Relaxed structures: Rb2NbCl6

Films of Rb2NbCl6 with (111) faces were cut to different thicknesses. Each has the bulk's composition, and bare surfaces. The in-plane lattice was held at the bulk's, and all atoms relaxed.

Rb2NbCl6 (Fm-3m), relaxed in r2SCAN:
{"group": "Fm-3m", "cell": {"a": 10.07}, "sites": [["Cl", "24e", 0, 0, 0.2401], ["Nb", "4a", 0, 0, 0], ["Rb", "8c", 0.25, 0.25, 0.25]]}

Rb2NbCl6 (Fm-3m), relaxed in PBEsol:
{"group": "Fm-3m", "cell": {"a": 9.951}, "sites": [["Cl", "24e", 0, 0, 0.2413], ["Nb", "4a", 0, 0, 0], ["Rb", "8c", 0.25, 0.25, 0.25]]}

The (111) surface of Rb2NbCl6 (Fm-3m), 5.7 Å film, relaxed in r2SCAN:
9
Lattice="7.1212 0 0 -3.5606 6.1671 0 0 0 15.873" pbc="T T F"
Cl 3.561 0.077 6.541
Cl 1.847 3.045 6.541
Cl 5.274 3.045 6.541
Rb 0 0 6.691
Nb 3.561 2.056 7.937
Rb 0 4.111 9.182
Cl 1.847 1.066 9.332
Cl 5.274 1.066 9.332
Cl 3.561 4.035 9.332

The (111) surface of Rb2NbCl6 (Fm-3m), 5.7 Å film, relaxed in PBEsol:
9
Lattice="7.0368 0 0 -3.5184 6.094 0 0 0 15.873" pbc="T T F"
Cl 3.518 0.066 6.55
Cl 1.816 3.014 6.55
Cl 5.221 3.014 6.55
Rb 0 0 6.718
Nb 3.518 2.031 7.937
Rb 0 4.063 9.155
Cl 1.816 1.048 9.323
Cl 5.221 1.048 9.323
Cl 3.518 3.997 9.323

The (111) surface of Rb2NbCl6 (Fm-3m), 11.5 Å film, relaxed in r2SCAN:
18
Lattice="7.1212 0 0 -3.5606 6.1671 0 0 0 21.6191" pbc="T T F"
Cl 3.561 0.066 6.503
Cl 1.837 3.051 6.503
Cl 5.284 3.051 6.503
Rb 0 0 6.67
Nb 3.561 2.056 7.862
Cl 1.861 1.074 9.294
Cl 5.261 1.074 9.294
Cl 3.561 4.019 9.294
Rb 0 4.111 9.363
Cl 0 2.148 12.325
Rb 3.561 2.056 12.256
Cl -1.7 5.093 12.325
Cl 1.7 5.093 12.325
Nb 0 4.111 13.757
Rb 0 0 14.949
Cl -1.724 3.116 15.116
Cl 1.724 3.116 15.116
Cl 0 6.102 15.116

The (111) surface of Rb2NbCl6 (Fm-3m), 11.5 Å film, relaxed in PBEsol:
18
Lattice="7.0368 0 0 -3.5184 6.094 0 0 0 21.6191" pbc="T T F"
Cl 3.518 0.054 6.548
Cl 1.806 3.02 6.548
Cl 5.23 3.02 6.548
Rb 0 0 6.727
Nb 3.518 2.031 7.899
Cl 1.83 1.056 9.319
Cl 5.207 1.056 9.319
Cl 3.518 3.981 9.319
Rb 0 4.063 9.374
Rb 3.518 2.031 12.245
Cl 0 2.113 12.3
Cl -1.689 5.038 12.3
Cl 1.689 5.038 12.3
Nb 0 4.063 13.72
Rb 0 0 14.892
Cl -1.712 3.074 15.071
Cl 1.712 3.074 15.071
Cl 0 6.04 15.071

The (111) surface of Rb2NbCl6 (Fm-3m), 17.2 Å film, relaxed in r2SCAN:
27
Lattice="7.1212 0 0 -3.5606 6.1671 0 0 0 27.3651" pbc="T T F"
Cl 3.561 0.066 6.469
Cl 1.837 3.051 6.469
Cl 5.284 3.051 6.469
Rb 0 0 6.636
Nb 3.561 2.056 7.828
Cl 1.861 1.074 9.259
Cl 5.261 1.074 9.259
Cl 3.561 4.019 9.259
Rb 0 4.111 9.329
Rb 3.561 2.056 12.231
Cl 0 2.137 12.287
Cl -1.71 5.098 12.287
Cl 1.71 5.098 12.287
Nb 0 4.111 13.683
Rb 0 0 15.135
Cl -1.71 3.124 15.078
Cl 1.71 3.124 15.078
Cl 0 6.085 15.078
Rb 0 4.111 18.036
Cl 1.7 0.981 18.106
Cl 5.421 0.981 18.106
Cl 3.561 4.204 18.106
Nb 0 0 19.537
Rb 3.561 2.056 20.729
Cl 0 1.99 20.897
Cl -1.837 5.172 20.897
Cl 1.837 5.172 20.897

The (111) surface of Rb2NbCl6 (Fm-3m), 17.2 Å film, relaxed in PBEsol:
27
Lattice="7.0368 0 0 -3.5184 6.094 0 0 0 27.3651" pbc="T T F"
Cl 3.518 0.055 6.549
Cl 1.807 3.02 6.549
Cl 5.23 3.02 6.549
Rb 0 0 6.728
Nb 3.518 2.031 7.901
Cl 1.83 1.056 9.321
Cl 5.207 1.056 9.321
Cl 3.518 3.981 9.321
Rb 0 4.063 9.378
Rb 3.518 2.031 12.247
Cl 0 2.102 12.296
Cl -1.698 5.043 12.296
Cl 1.698 5.043 12.296
Nb 0 4.063 13.683
Rb 0 0 15.118
Cl -1.698 3.082 15.069
Cl 1.698 3.082 15.069
Cl 0 6.023 15.069
Cl 1.689 0.975 18.044
Cl 5.348 0.975 18.044
Rb 0 4.063 17.987
Cl 3.518 4.144 18.044
Nb 0 0 19.464
Rb 3.518 2.031 20.637
Cl 0 1.977 20.816
Cl -1.807 5.106 20.816
Cl 1.807 5.106 20.816

The (111) surface of Rb2NbCl6 (Fm-3m), 23.0 Å film, relaxed in r2SCAN:
36
Lattice="7.1212 0 0 -3.5606 6.1671 0 0 0 33.1111" pbc="T T F"
Cl 3.561 0.066 6.435
Cl 1.837 3.051 6.435
Cl 5.284 3.051 6.435
Rb 0 0 6.599
Nb 3.561 2.056 7.795
Cl 1.861 1.074 9.225
Cl 5.26 1.074 9.225
Cl 3.561 4.019 9.225
Rb 0 4.111 9.294
Rb 3.561 2.056 12.192
Cl 0 2.138 12.253
Cl -1.709 5.098 12.253
Cl 1.709 5.098 12.253
Nb 0 4.111 13.65
Cl -1.71 3.124 15.044
Cl 1.71 3.124 15.044
Cl 0 6.086 15.044
Rb 0 0 15.1
Rb 0 4.111 18.011
Cl 1.71 0.987 18.067
Cl 5.411 0.987 18.067
Cl 3.561 4.193 18.067
Nb 0 0 19.461
Cl 0 1.974 20.858
Rb 3.561 2.056 20.919
Cl -1.851 5.18 20.858
Cl 1.851 5.18 20.858
Rb 0 0 23.817
Cl 3.561 0.093 23.886
Cl 1.861 3.037 23.886
Cl 5.261 3.037 23.886
Nb 3.561 2.056 25.317
Rb 0 4.111 26.512
Cl 1.837 1.061 26.676
Cl 5.284 1.061 26.676
Cl 3.561 4.046 26.676

The (111) surface of Rb2NbCl6 (Fm-3m), 23.0 Å film, relaxed in PBEsol:
36
Lattice="7.0368 0 0 -3.5184 6.094 0 0 0 33.1111" pbc="T T F"
Cl 3.518 0.055 6.549
Cl 1.807 3.02 6.549
Cl 5.23 3.02 6.549
Rb 0 0 6.727
Nb 3.518 2.031 7.9
Cl 1.83 1.056 9.32
Cl 5.207 1.056 9.32
Cl 3.518 3.981 9.32
Rb 0 4.063 9.377
Rb 3.518 2.031 12.248
Cl 0 2.102 12.296
Cl -1.698 5.043 12.296
Cl 1.698 5.043 12.296
Nb 0 4.063 13.684
Rb 0 0 15.119
Cl -1.698 3.082 15.069
Cl 1.698 3.082 15.069
Cl 0 6.024 15.069
Cl 1.698 0.98 18.042
Cl 5.339 0.98 18.042
Rb 0 4.063 17.992
Cl 3.518 4.133 18.042
Nb 0 0 19.427
Cl 0 1.96 20.815
Cl -1.821 5.114 20.815
Cl 1.821 5.114 20.815
Rb 3.518 2.031 20.863
Rb 0 0 23.734
Cl 3.518 0.081 23.791
Cl 1.83 3.006 23.791
Cl 5.207 3.006 23.791
Nb 3.518 2.031 25.211
Rb 0 4.063 26.384
Cl 1.807 1.043 26.563
Cl 5.23 1.043 26.563
Cl 3.518 4.008 26.563
